Relaxed structures: La2Pd4NiSb3

One point defect at a time was put into La2Pd4NiSb3: Pd vacancy (site 2 of 3); Ni-on-Sb antisite (5-fold site); La vacancy. The perfect cell has 30 atoms. Its lattice was held, and the atoms relaxed.

La2Pd4NiSb3 (P-4m2), relaxed in r2SCAN:
{"group": "P-4m2", "cell": {"a": 4.511, "c": 10.555}, "sites": [["La", "2g", 0, 0.5, 0.7562], ["Ni", "1a", 0, 0, 0], ["Pd", "1c", 0.5, 0.5, 0.5], ["Pd", "1d", 0, 0, 0.5], ["Pd", "2g", 0, 0.5, 0.1189], ["Sb", "1b", 0.5, 0.5, 0], ["Sb", "2g", 0, 0.5, 0.3646]]}

La2Pd4NiSb3 (P-4m2), relaxed in PBEsol:
{"group": "P-4m2", "cell": {"a": 4.451, "c": 10.528}, "sites": [["La", "2g", 0, 0.5, 0.7582], ["Ni", "1a", 0, 0, 0], ["Pd", "1c", 0.5, 0.5, 0.5], ["Pd", "1d", 0, 0, 0.5], ["Pd", "2g", 0, 0.5, 0.1211], ["Sb", "1b", 0.5, 0.5, 0], ["Sb", "2g", 0, 0.5, 0.3646]]}

A neutral Pd vacancy (site 2 of 3) in La2Pd4NiSb3 (P-4m2), 30-atom cell, relaxed in r2SCAN:
{"group": "C222", "cell": {"a": 6.38, "b": 19.141, "c": 10.555}, "sites": [["La", "4k", 0.25, 0.25, 0.7538], ["La", "8l", 0.2466, 0.4168, 0.2455], ["Ni", "2a", 0, 0, 0], ["Ni", "4g", 0, 0.3334, 0], ["Pd", "2c", 0, 0.5, 0.5], ["Pd", "4h", 0, 0.1671, 0.5], ["Pd", "4h", 0, 0.3356, 0.5], ["Pd", "4k", 0.25, 0.25, 0.1205], ["Pd", "8l", 0.2496, 0.4165, 0.8798], ["Sb", "2b", 0, 0.5, 0], ["Sb", "4g", 0, 0.1667, 0], ["Sb", "4k", 0.25, 0.25, 0.3665], ["Sb", "8l", 0.238, 0.08, 0.6316]]}

A neutral Pd vacancy (site 2 of 3) in La2Pd4NiSb3 (P-4m2), 30-atom cell, relaxed in PBEsol:
{"group": "C222", "cell": {"a": 6.294, "b": 18.882, "c": 10.528}, "sites": [["La", "4k", 0.25, 0.25, 0.7588], ["La", "8l", 0.2425, 0.4165, 0.2439], ["Ni", "2a", 0, 0, 0], ["Ni", "4g", 0, 0.3376, 0], ["Pd", "2c", 0, 0.5, 0.5], ["Pd", "4h", 0, 0.1699, 0.5], ["Pd", "4h", 0, 0.3349, 0.5], ["Pd", "4k", 0.25, 0.25, 0.116], ["Pd", "8l", 0.249, 0.0818, 0.8725], ["Sb", "2b", 0, 0.5, 0], ["Sb", "4g", 0, 0.1635, 0], ["Sb", "4k", 0.25, 0.25, 0.3615], ["Sb", "8l", 0.2314, 0.0789, 0.6266]]}

A neutral Ni-on-Sb antisite (5-fold site) in La2Pd4NiSb3 (P-4m2), 30-atom cell, relaxed in r2SCAN:
30
Lattice="4.5115 4.5115 0 -9.0229 4.5115 0 0 0 10.5547" pbc="T T T"
Ni -4.511 4.511 0.028
Pd -2.161 4.463 1.179
Pd -6.862 4.56 1.179
Pd 2.256 4.511 1.489
La -4.505 2.257 2.57
La 0 2.256 2.556
La -4.518 6.766 2.57
Sb -6.791 4.529 3.809
Sb -2.232 4.494 3.809
Sb 2.256 4.511 4.05
Pd -4.511 4.511 5.185
Pd -2.256 6.767 5.188
Pd 0.041 0.197 5.4
Pd 2.05 2.212 5.399
Pd -2.05 2.3 5.399
Pd -0.041 4.314 5.4
Sb -4.521 6.777 6.601
Sb 0.01 6.757 6.601
Ni 0 2.256 6.923
La 2.256 4.511 7.826
La -2.155 4.438 7.956
La -6.868 4.585 7.956
Pd -4.537 2.33 9.2
Pd -4.486 6.693 9.2
Pd 0 2.256 9.37
Sb -2.313 2.135 10.542
Sb 2.313 2.376 10.542
Ni 4.338 4.435 10.485
Ni 0.173 4.588 10.485
Sb -2.256 6.767 10.532

A neutral Ni-on-Sb antisite (5-fold site) in La2Pd4NiSb3 (P-4m2), 30-atom cell, relaxed in PBEsol:
30
Lattice="4.4506 4.4506 0 -8.9012 4.4506 0 0 0 10.5276" pbc="T T T"
Ni -4.451 4.451 0.06
Pd -2.112 4.397 1.19
Pd -6.789 4.504 1.19
Pd 2.225 4.451 1.52
La -4.447 2.233 2.546
La 0 2.225 2.519
La -4.455 6.668 2.546
Sb -2.188 4.425 3.792
Sb -6.714 4.476 3.792
Sb 2.225 4.451 4.05
Pd -4.451 4.451 5.143
Pd -2.225 6.676 5.159
Pd 0.036 0.204 5.398
Pd 2.014 2.183 5.394
Pd -2.014 2.268 5.394
Pd -0.036 4.246 5.398
Sb -4.438 2.219 6.559
Sb -4.464 6.682 6.559
Ni 0 2.225 6.96
La 2.225 4.451 7.818
La -2.109 4.373 7.952
La -6.792 4.528 7.952
Pd -4.491 2.337 9.126
Pd -4.411 6.564 9.126
Pd 0 2.225 9.394
Ni 4.264 4.334 10.448
Ni 0.187 4.568 10.448
Sb -2.314 2.096 10.513
Sb 2.314 2.355 10.513
Sb -2.225 6.676 10.507

A neutral La vacancy in La2Pd4NiSb3 (P-4m2), 30-atom cell, relaxed in r2SCAN:
29
Lattice="4.5115 4.5115 0 -9.0229 4.5115 0 0 0 10.5547" pbc="T T T"
Ni 0.025 0.338 0.016
Ni -0.025 4.173 0.016
Sb -1.906 2.25 0.101
Sb 1.906 2.261 0.101
Pd -6.679 4.474 1.254
Pd -2.344 4.549 1.254
Pd 2.256 4.511 1.308
La 0.057 6.709 2.464
La -4.569 6.825 2.464
Sb -6.74 4.499 3.839
Sb -2.283 4.523 3.839
Sb 2.256 4.511 3.915
Pd -2.48 2.302 5.261
Pd -4.511 4.511 5.346
Pd -0.059 4.737 5.257
Pd -6.543 6.721 5.261
Pd -2.256 6.767 5.328
Pd -4.452 8.797 5.257
Sb 0 2.256 6.243
Sb -4.57 2.307 6.901
Sb -4.453 6.716 6.901
La 2.256 4.511 7.998
La -2.207 4.443 8.057
La -6.816 4.58 8.057
Pd 0 2.256 8.785
Pd 0.179 6.599 9.531
Pd -4.69 6.936 9.531
Ni -4.511 4.511 10.439
Sb -2.256 6.767 10.496

A neutral La vacancy in La2Pd4NiSb3 (P-4m2), 30-atom cell, relaxed in PBEsol:
29
Lattice="4.4506 4.4506 0 -8.9012 4.4506 0 0 0 10.5276" pbc="T T T"
Ni 0.026 0.315 0.02
Ni -0.026 4.136 0.02
Sb -1.871 2.216 0.106
Sb 1.871 2.235 0.106
Pd -6.568 4.411 1.255
Pd -2.333 4.49 1.255
Pd 2.225 4.451 1.338
La 0.051 6.607 2.439
La -4.502 6.744 2.439
Sb -6.644 4.438 3.815
Sb -2.257 4.463 3.815
Sb 2.225 4.451 3.928
Pd -2.459 2.285 5.257
Pd -4.451 4.451 5.336
Pd -0.075 4.684 5.253
Pd -6.442 6.616 5.257
Pd -2.225 6.676 5.313
Pd -4.376 8.668 5.253
Sb 0 2.225 6.224
Sb -4.52 2.284 6.899
Sb -4.381 6.617 6.899
La -2.176 4.374 8.049
La -6.726 4.527 8.049
La 2.225 4.451 7.974
Pd 0 2.225 8.755
Pd 0.188 6.495 9.49
Pd -4.639 6.857 9.49
Ni -4.451 4.451 10.36
Sb -2.225 6.676 10.449
